Crystal record: NaGaSeTe (P63mc)

NaGaSeTe was modelled from InGaSeTe (P63mc; itself made from GaSe by substitution) by replacing In by Na.

Structure relaxed by r2SCAN+D3(BJ) in the program VASP. Relaxed separately: PBE+D3(BJ) (GPAW).

Computing times, on virtual CPUs of a shared server
Method | k-points | One run
r2SCAN+D3(BJ) (VASP) | 10×10×2 | not given
r2SCAN+D3(BJ) (GPAW) | 10×10×2 | 2.4 min on 4 CPUs
PBE+D3(BJ) (GPAW) | 10×10×2 | 1.8 min on 2 CPUs
r2SCAN+rVV10 (VASP) | 10×10×2 | not given
One run is the wall time to compute the 8-atom cell from scratch, at fixed geometry with those k-points, plus any analysis of its bands, orbitals and charges, which differs between methods.

The cell's proportions changed by 24% as it relaxed. A machine-learned potential finds that this structure, once disturbed, distorts and gains at least 180 meV per atom. The density of states is a broadened average over interpolated bands, and can be 20% or more from the value at the Fermi level itself.

The crystal is hexagonal (P63mc). Its primitive cell in fractional coordinates:
a, b, c = 3.695, 3.695, 19.092 Å; α, β, γ = 90°, 90°, 120°
Ga 0.3333 0.6667 0.1598
Ga 0.6667 0.3333 0.6598
Se 0.3333 0.6667 0.5955
Se 0.6667 0.3333 0.0955
Na 0.6667 0.3333 0.8133
Na 0.3333 0.6667 0.3133
Te 0.6667 0.3333 0.4314
Te 0.3333 0.6667 0.9314

Formation energy (eV/atom): r2SCAN+D3(BJ) gives −0.214, PBE+D3(BJ) gives −0.156
Volume per atom (Å³): r2SCAN+D3(BJ) gives 28.22, PBE+D3(BJ) gives 27.26
Density of states at E_F (states/eV per atom): r2SCAN+D3(BJ) gives 0.95, PBE+D3(BJ) gives 0.86

It has no band gap in r2SCAN+D3(BJ), and the states at the Fermi level are mainly Te p and Se p.